Trigonal Ru4C3Si from first principles

This crystal was modelled from Ru4Ge3Si (R3; itself made from RuGe by substitution) by replacing Ge by C.

How was it computed?
VASP relaxed the cell in r2SCAN, with PBE PAW potentials (C, Si, Ru_pv), a 520 eV cutoff, Gaussian smearing of 0.1 eV. A copy was also relaxed with PBEsol (VASP) and the machine-learned potential PET-OMat-S.

Computing times, on virtual CPUs of a shared server
Method | k-points | One run
r2SCAN (VASP) | 9×9×9 | 4.7 min on 2 CPUs
PBEsol (VASP) | 9×9×9 | 4.1 min on 1 CPU
PET-OMat-S | n/a | under 1 s on 1 CPU
One run is the wall time to compute the 8-atom cell from scratch, at fixed geometry with those k-points, plus any analysis of its bands, orbitals and charges, which differs between methods.

The density of states is a broadened average over interpolated bands, and can be 20% or more from the value at the Fermi level itself. The formation energy's elemental references include diamond-cubic C.

Where are the atoms?
The crystal is trigonal (R3). Its primitive cell in fractional coordinates:
a, b, c = 4.585, 4.585, 4.585 Å; α, β, γ = 84.44°, 84.44°, 84.44°
Si 0.4373 0.4373 0.4373
C 0.0416 0.9389 0.5456
C 0.9389 0.5456 0.0416
C 0.5456 0.0416 0.9389
Ru 0.3039 0.7252 0.8276
Ru 0.7252 0.8276 0.3039
Ru 0.8276 0.3039 0.7252
Ru 0.1798 0.1798 0.1798

What is known of its stability?
At 0 K, PET-OMat-S finds no imaginary vibration in a supercell of 64 atoms. In r2SCAN it is unstable against its elements.

What does the calculation predict?
Property | r2SCAN | PBEsol | PET-OMat-S
Formation energy (eV/atom) | 0.384 | 0.401 | 0.410
Volume per atom (Å³) | 11.89 | 11.31 | 11.94
Bulk modulus (GPa) | n/a | n/a | 140
Density of states at E_F (states/eV per atom) | 0.49 | 0.48 | n/a

It has no band gap in r2SCAN, and the states at the Fermi level are mainly Ru d.